Monoclinic ZnHgSe2 from first principles

ZnHgSe2 was derived from ZnSe (P63mc) by replacing 50% of the Zn by Hg in an ordered pattern.

How was it computed?
We optimised the atoms and lattice with plane-wave r2SCAN in our DFT code, keeping the symmetry. We then ran the hybrid HSE06 (VASP) on the result. For comparison we relaxed it with PBEsol (our DFT code).

Computing times, on virtual CPUs of a shared AMD EPYC server
Method | k-points | One run
r2SCAN (our DFT code) | 7×7×7 | 2.5 min on 2 CPUs
r2SCAN (VASP) | 7×7×7 | not given
PBEsol (our DFT code) | 7×7×7 | 2.9 min on 1 CPU
SCAN (VASP) | 7×7×7 | not given
M08-SO (VASP) | 4×4×4 | not given
HSE06 (VASP) | 4×4×4 | not given
One run is the wall time to compute the 8-atom cell from scratch, at fixed geometry with those k-points, plus any analysis of its bands, orbitals and charges, which differs between methods.

Spin-orbit coupling is left out of the properties listed below, though the crystal holds Hg.

Where are the atoms?
{"space_group": "Cm (No. 8)", "abc_angstrom": [15.464, 4.159, 7.269], "angles": [90, 117.36, 90], "sites": [["Zn", "2a", 0.0069, 0, 0.3437], ["Hg", "2a", 0.4978, 0, 0.8265], ["Zn", "2a", 0.7474, 0, 0.4138], ["Hg", "2a", 0.2591, 0, 0.9231], ["Se", "2a", 0.1885, 0, 0.5111], ["Se", "2a", 0.6901, 0, 0.0399], ["Se", "2a", 0.9283, 0, 0.5738], ["Se", "2a", 0.4518, 0, 0.138]]}

What does the calculation predict?
Method | Band gap (eV) | Formation energy (eV/atom) | Volume per atom (Å³) | Bulk modulus (GPa)
r2SCAN | 0.40 | −0.525 | 25.95 | n/a
HSE06 | 0.92 | n/a | n/a | n/a
PBEsol | 0.00 | −0.414 | 25.43 | 56

In r2SCAN the gap is direct in this ordered cell; the valence edge is mainly Se p; the conduction edge is mainly Hg s, Zn s and Se s. M08-SO typically makes a semiconductor's gap 1.7 eV too wide. The hybrid M08-SO in the program VASP disagrees on the band gap, giving 2.33 eV.

What is known of its stability?
At 0 K, r2SCAN finds no imaginary vibration at the zone centre. Its r2SCAN energy of mixing from ZnSe and HgSe in the P63mc structure is +22 meV/atom.